Relaxed structures: AlSi2O6

In AlSi2O6, one Al atom in 4 was replaced by Fe, Ga or Ge. All runs used one cell of 36 atoms, in which the atoms and the lattice relaxed.

Ga substituting for Al in AlSi2O6 (C222), 1 in 4, relaxed in r2SCAN:
{"group": "F222", "cell": {"a": 10.167, "b": 11.571, "c": 18.339}, "sites": [["Al", "4d", 0.25, 0.25, 0.75], ["Al", "8f", 0, 0.2479, 0], ["Ga", "4c", 0.25, 0.25, 0.25], ["O", "8g", 0, 0, 0.1455], ["O", "8g", 0, 0, 0.3638], ["O", "16k", 0.0925, 0.1598, 0.9436], ["O", "16k", 0.0986, 0.1632, 0.4471], ["O", "16k", 0.1457, 0.1602, 0.3062], ["O", "16k", 0.1573, 0.1605, 0.8054], ["O", "16k", 0.2475, 0.0026, 0.1067], ["Si", "16k", 0.1246, 0.0809, 0.8743], ["Si", "16k", 0.1255, 0.0829, 0.3776]]}

Ga substituting for Al in AlSi2O6 (C222), 1 in 4, relaxed in PBEsol:
{"group": "F222", "cell": {"a": 10.206, "b": 11.588, "c": 18.441}, "sites": [["Al", "4d", 0.25, 0.25, 0.75], ["Al", "8f", 0, 0.2477, 0], ["Ga", "4c", 0.25, 0.25, 0.25], ["O", "8g", 0, 0, 0.1454], ["O", "8g", 0, 0, 0.3633], ["O", "16k", 0.093, 0.1597, 0.9438], ["O", "16k", 0.0983, 0.1635, 0.4469], ["O", "16k", 0.1452, 0.1604, 0.3059], ["O", "16k", 0.1573, 0.1606, 0.8054], ["O", "16k", 0.2476, 0.0029, 0.1066], ["Si", "16k", 0.1248, 0.0811, 0.8744], ["Si", "16k", 0.1253, 0.0834, 0.3774]]}

Ge substituting for Al in AlSi2O6 (C222), 1 in 4, relaxed in r2SCAN:
{"group": "F222", "cell": {"a": 10.171, "b": 11.457, "c": 18.257}, "sites": [["Al", "4d", 0.25, 0.25, 0.75], ["Al", "8f", 0, 0.2475, 0], ["Ge", "4c", 0.25, 0.25, 0.25], ["O", "8g", 0, 0, 0.1433], ["O", "8g", 0, 0, 0.3553], ["O", "16k", 0.0927, 0.1656, 0.4426], ["O", "16k", 0.0983, 0.1578, 0.9464], ["O", "16k", 0.147, 0.1627, 0.3014], ["O", "16k", 0.1561, 0.1614, 0.8061], ["O", "16k", 0.2497, 0.0054, 0.109], ["Si", "16k", 0.1227, 0.0844, 0.374], ["Si", "16k", 0.1265, 0.08, 0.8753]]}

Ge substituting for Al in AlSi2O6 (C222), 1 in 4, relaxed in PBEsol:
{"group": "F222", "cell": {"a": 10.212, "b": 11.486, "c": 18.342}, "sites": [["Al", "4d", 0.25, 0.25, 0.75], ["Al", "8f", 0, 0.2474, 0], ["Ge", "4c", 0.25, 0.25, 0.25], ["O", "8g", 0, 0, 0.1435], ["O", "8g", 0, 0, 0.3551], ["O", "16k", 0.0928, 0.1657, 0.4426], ["O", "16k", 0.0984, 0.1578, 0.9465], ["O", "16k", 0.1461, 0.1627, 0.301], ["O", "16k", 0.1561, 0.1614, 0.806], ["O", "16k", 0.2496, 0.0056, 0.1089], ["Si", "16k", 0.1227, 0.0846, 0.374], ["Si", "16k", 0.1265, 0.0802, 0.8753]]}
